Relaxed structures: CoNiO2

Biaxial strain was applied to CoNiO2 in the (100) plane. Positive strain is tensile. Indices refer to the conventional cell of the ordered crystal (P2/m). On the cubic axes of the simpler crystal in which Co and Ni aren't told apart, (100) is of the type {110}. The atoms and the rest of the lattice relaxed, so that the only stress is the imposed one.

CoNiO2 (P2/m), +0.8% biaxial strain in the (100) plane, spin-polarized, relaxed in PBE (VASP):
{"group": "P2/m", "cell": {"a": 3.007, "b": 2.919, "c": 4.287, "beta": 90.14}, "sites": [["Co", "1h", 0.5, 0.5, 0.5], ["Ni", "1a", 0, 0, 0], ["O", "1c", 0, 0, 0.5], ["O", "1e", 0.5, 0.5, 0]]}

CoNiO2 (P2/m), +1.6% biaxial strain in the (100) plane, spin-polarized, relaxed in PBE (VASP):
{"group": "P2/m", "cell": {"a": 2.984, "b": 2.942, "c": 4.321, "beta": 90.16}, "sites": [["Co", "1h", 0.5, 0.5, 0.5], ["Ni", "1a", 0, 0, 0], ["O", "1c", 0, 0, 0.5], ["O", "1e", 0.5, 0.5, 0]]}

CoNiO2 (P2/m), +2.4% biaxial strain in the (100) plane, spin-polarized, relaxed in PBE (VASP):
{"group": "P2/m", "cell": {"a": 2.96, "b": 2.965, "c": 4.355, "beta": 90.16}, "sites": [["Co", "1h", 0.5, 0.5, 0.5], ["Ni", "1a", 0, 0, 0], ["O", "1c", 0, 0, 0.5], ["O", "1e", 0.5, 0.5, 0]]}

CoNiO2 (P2/m), +2.4% biaxial strain in the (100) plane, other dimensions held, spin-polarized, relaxed in PBE (VASP):
{"group": "P2/m", "cell": {"a": 3.032, "b": 2.965, "c": 4.355, "beta": 90.13}, "sites": [["Co", "1h", 0.5, 0.5, 0.5], ["Ni", "1a", 0, 0, 0], ["O", "1c", 0, 0, 0.5], ["O", "1e", 0.5, 0.5, 0]]}
